Au3Ag2In2Sb3 (C2/m)

Au3Ag2In2Sb3 was modelled from Au3Ag2In2Bi3 (C2/m; itself made from Au3In2 by substitution) by replacing Bi by Sb.

Structure relaxed by PBEsol in the program VASP. Relaxed separately: the machine-learned potential PET-OMat-S.

Computing times, on virtual CPUs of a shared server
Method | k-points | One run
PBEsol (VASP) | 7×7×7 | 3 min on 4 CPUs
PET-OMat-S | n/a | under 1 s on 1 CPU
One run is the wall time to compute the 10-atom cell from scratch, at fixed geometry with those k-points, plus any analysis of its bands, orbitals and charges, which differs between methods.

The density of states is a broadened average over interpolated bands, and can be 20% or more from the value at the Fermi level itself.

Property | Method and value
Formation energy (eV/atom) | PBEsol gives 0.030, PET-OMat-S gives 0.015
Volume per atom (Å³) | PBEsol gives 22.90, PET-OMat-S gives 24.38
Density of states at E_F (states/eV per atom) | PBEsol gives 0.37

It has no band gap in PBEsol.

At 0 K, PET-OMat-S finds almost no stiffness against one strain. In PBEsol it is unstable against its elements.

The crystal is monoclinic (C2/m). Its primitive cell in extended XYZ format, in Å:
10
Lattice="0 4.4182 0 -0.1919 -2.2091 -6.8899 -7.5246 -2.2091 -0.0904" pbc="T T T"
Ag -1.1 0 -2.697
Ag -6.616 0 -4.284
In -2.988 2.209 -1.807
In -4.728 -2.209 -5.173
Au -5.866 -2.209 -2.658
Au -1.851 2.209 -4.323
Au -3.858 0 -3.49
Sb -2.25 0 -5.975
Sb -5.466 0 -1.005
Sb 0 0 0